Relaxed structures: HfSi2GeO8

In HfSi2GeO8, every O atom was replaced by S or Se. Each began in the structure of HfSi2GeO8, and the atoms and the lattice relaxed within its symmetry.

HfSi2GeS8 (Cmm2), unstable to distortion according to a learned potential, relaxed in PBEsol (our DFT code):
{"group": "Cmm2", "cell": {"a": 7.973, "b": 7.983, "c": 7.108}, "sites": [["Ge", "2b", 0, 0.5, 0.4976], ["Hf", "2a", 0, 0, 0.7533], ["S", "4d", 0.1845, 0.5, 0.7636], ["S", "4d", 0.1964, 0.5, 0.2415], ["S", "4e", 0, 0.1898, 0.4804], ["S", "4e", 0, 0.2004, 0.0136], ["Si", "2a", 0, 0, 0.2425], ["Si", "2b", 0, 0.5, 0.0082]]}

HfSi2GeS8 (Cmm2), unstable to distortion according to a learned potential, relaxed in LDA (VASP):
{"group": "Cmm2", "cell": {"a": 7.916, "b": 7.92, "c": 7.092}, "sites": [["Ge", "2b", 0, 0.5, 0.4987], ["Hf", "2a", 0, 0, 0.7531], ["S", "4d", 0.1854, 0.5, 0.7642], ["S", "4d", 0.1973, 0.5, 0.2415], ["S", "4e", 0, 0.1899, 0.4809], ["S", "4e", 0, 0.2011, 0.0126], ["Si", "2a", 0, 0, 0.2418], ["Si", "2b", 0, 0.5, 0.0081]]}

HfSi2GeSe8 (Cmm2), unstable to distortion according to a learned potential, relaxed in PBEsol (our DFT code):
{"group": "Cmm2", "cell": {"a": 8.4, "b": 8.457, "c": 7.614}, "sites": [["Ge", "2b", 0, 0.5, 0.5038], ["Hf", "2a", 0, 0, 0.7517], ["Se", "4d", 0.1881, 0.5, 0.7652], ["Se", "4d", 0.1982, 0.5, 0.2421], ["Se", "4e", 0, 0.1895, 0.4829], ["Se", "4e", 0, 0.2009, 0.0085], ["Si", "2a", 0, 0, 0.2399], ["Si", "2b", 0, 0.5, 0.0073]]}

HfSi2GeSe8 (Cmm2), unstable to distortion according to a learned potential, relaxed in LDA (VASP):
{"group": "Cmm2", "cell": {"a": 8.346, "b": 8.394, "c": 7.589}, "sites": [["Ge", "2b", 0, 0.5, 0.5049], ["Hf", "2a", 0, 0, 0.7515], ["Se", "4d", 0.1889, 0.5, 0.7654], ["Se", "4d", 0.1986, 0.5, 0.2424], ["Se", "4e", 0, 0.1897, 0.4836], ["Se", "4e", 0, 0.2014, 0.0072], ["Si", "2a", 0, 0, 0.2394], ["Si", "2b", 0, 0.5, 0.0071]]}
